Relaxed structures: HfS3

The amount of As in a sheet of HfS3 was varied, by putting it in place of one S atom (4-fold site) in cells of 32, 16 and 8 atoms. In each cell the atoms and the in-plane lattice relaxed.

As substituting for S (4-fold site) in a sheet of HfS3, 4.17% As, spin-polarized, relaxed in PBEsol (GPAW):
32
Lattice="7.1023 5.0507 0 -7.1023 5.0507 0 0 0 18.8873" pbc="T T F"
S 0.888 0.761 6.443
S 0.888 2.864 6.443
S -2.694 2.863 6.492
S -2.633 5.813 6.492
S 0.888 5.816 6.534
S 4.408 5.813 6.492
S -2.633 7.914 6.492
S 0.888 7.911 6.534
Hf -0.885 1.813 7.982
Hf -4.442 6.864 7.982
Hf -0.89 6.864 8.074
Hf 2.666 6.864 8.074
S -4.45 4.347 8.958
S -0.877 4.33 8.958
S 2.652 4.33 8.958
S -0.877 9.397 8.958
S -2.722 6.864 9.918
S 0.888 6.864 9.933
S 4.498 6.864 9.918
As 0.888 1.813 10.072
Hf -2.663 4.338 10.816
Hf 4.439 4.338 10.816
Hf 0.888 4.397 10.881
Hf 0.888 9.33 10.881
S -4.383 3.255 12.399
S -0.874 3.318 12.374
S 2.65 3.318 12.374
S -4.452 5.358 12.374
S -0.943 5.422 12.399
S 2.719 5.422 12.399
S 6.228 5.358 12.374
S -0.943 8.305 12.399

As substituting for S (4-fold site) in a sheet of HfS3, 8.33% As, spin-polarized, relaxed in PBEsol (GPAW):
16
Lattice="-3.5393 5.0757 0 -3.5393 -5.0757 0 0 0 18.8873" pbc="T T F"
S -2.654 -2.203 6.462
S -6.194 0.771 6.462
S -2.654 0.769 6.459
S -2.654 2.874 6.459
Hf -4.428 -3.254 7.993
Hf -4.42 1.822 7.993
S -4.424 -0.716 8.969
S -0.885 -0.716 8.969
S -2.654 1.822 9.921
As -2.654 -3.254 10.036
Hf -6.194 -0.763 10.872
Hf -2.654 -0.67 10.872
S -4.387 -1.77 12.408
S -4.461 0.337 12.408
S -0.847 0.337 12.408
S -4.461 3.306 12.408

As substituting for S (4-fold site) in a sheet of HfS3, 16.7% As, relaxed in PBEsol (GPAW):
8
Lattice="3.5062 0 0 0 5.1556 0 0 0 18.8873" pbc="T T F"
S 0.877 0.794 6.401
S 0.877 2.907 6.401
Hf 2.63 1.85 7.925
S 2.63 4.428 8.977
As 0.877 1.85 10.045
Hf 0.877 4.428 10.915
S 2.63 0.332 12.443
S 2.63 3.369 12.443
